Hexagonal MgNiGa from first principles

MgNiGa was modelled from MgPdGa (P-62m) by replacing Pd by Ni.

Method
Structure relaxed by r2SCAN in the program VASP. Also run on that structure: the hybrid HSE06 (VASP).

Computing times, on virtual CPUs of a shared Intel Xeon server
Method | k-points | One run
r2SCAN (VASP) | 5×5×10 | not given
r2SCAN (GPAW) | 5×5×10 | 1.7 min on 8 CPUs
r2SCAN+rVV10 (VASP) | 5×5×10 | not given
r2SCAN-L (VASP) | 5×5×10 | not given
HSE06 (VASP) | 6×6×10 | not given
PBEsol+DMFT (w2dynamics) | 14×6×6 | not given
One run is the wall time to compute the 9-atom cell from scratch, at fixed geometry with those k-points, plus any analysis of its bands, orbitals and charges, which differs between methods. HSE06 (VASP) takes its exact exchange from every second k-point along each axis. DMFT's k-points and times are for primitive cells, which can have fewer atoms, and one run covers its bands and all the iterations of its loop.

The properties listed below are for a state with no moment on Ni. HSE06 tends to make a metal's bands too wide and its moments too large, so a GGA is often nearer to measurement. The density of states is a broadened average over interpolated bands, and can be 20% or more from the value at the Fermi level itself.

Structure
data_MgNiGa
_symmetry_space_group_name_H-M 'P-62m'
_symmetry_Int_Tables_number 189
_cell_length_a 7.076
_cell_length_b 7.076
_cell_length_c 2.978
_cell_angle_alpha 90
_cell_angle_beta 90
_cell_angle_gamma 120
loop_
_atom_site_label
_atom_site_fract_x
_atom_site_fract_y
_atom_site_fract_z
Mg1 0 0.6176 0
Ga1 0 0.2859 0.5
Ni1 0 0 0
Ni2 0.3333 0.6667 0.5

Properties
Method | Formation energy (eV/atom) | Volume per atom (Å³) | Density of states within 0.4 eV of E_F (states/eV per atom)
r2SCAN | −0.268 | 14.35 | 0.47
HSE06 | n/a | n/a | 0.30

It has no band gap in r2SCAN, and the states at the Fermi level are mainly Ni d. It has none in HSE06 either. The machine-learned potential SevenNet-0 has no result, as it relaxes the crystal to another structure. Dynamical mean-field theory (PBEsol+DMFT in w2dynamics; U = 8.5 eV and J = 0.93 eV on Ni d) describes the paramagnet at 600 K. Such results depend on U and J. The paramagnet is a Fermi liquid. It has a mass enhancement of 1.2 and no large unscreened d moment.